Relaxed structures: LiMnPO4

In LiMnPO4, one Mn atom in 5 was replaced by Co or Cu. All runs used one cell of 35 atoms, in which the atoms and the lattice relaxed.

Co substituting for Mn in LiMnPO4 (I-4), 1 in 5, spin-polarized, relaxed in PBEsol (Quantum ESPRESSO):
{"group": "I-4", "cell": {"a": 10.764, "c": 7.415}, "sites": [["Co", "2a", 0, 0, 0], ["Li", "2b", 0, 0, 0.5], ["Li", "8g", 0.0994, 0.2998, 0.0045], ["Mn", "8g", 0.1001, 0.3007, 0.4976], ["O", "8g", 0.0119, 0.1593, 0.1275], ["O", "8g", 0.0342, 0.6133, 0.8698], ["O", "8g", 0.0638, 0.6881, 0.3616], ["O", "8g", 0.0858, 0.1361, 0.6299], ["O", "8g", 0.2143, 0.7676, 0.1287], ["P", "2d", 0, 0.5, 0.75], ["P", "8g", 0.1009, 0.8032, 0.2471]]}

Cu substituting for Mn in LiMnPO4 (I-4), 1 in 5, spin-polarized, relaxed in PBEsol (Quantum ESPRESSO):
{"group": "I-4", "cell": {"a": 10.86, "c": 7.232}, "sites": [["Cu", "2a", 0, 0, 0], ["Li", "2b", 0, 0, 0.5], ["Li", "8g", 0.0984, 0.2975, 0.0009], ["Mn", "8g", 0.1, 0.2995, 0.4936], ["O", "8g", 0.0141, 0.1641, 0.1315], ["O", "8g", 0.0372, 0.6117, 0.8719], ["O", "8g", 0.0658, 0.6872, 0.3701], ["O", "8g", 0.0887, 0.1367, 0.6249], ["O", "8g", 0.2119, 0.7663, 0.1275], ["P", "2d", 0, 0.5, 0.75], ["P", "8g", 0.0991, 0.8016, 0.2492]]}
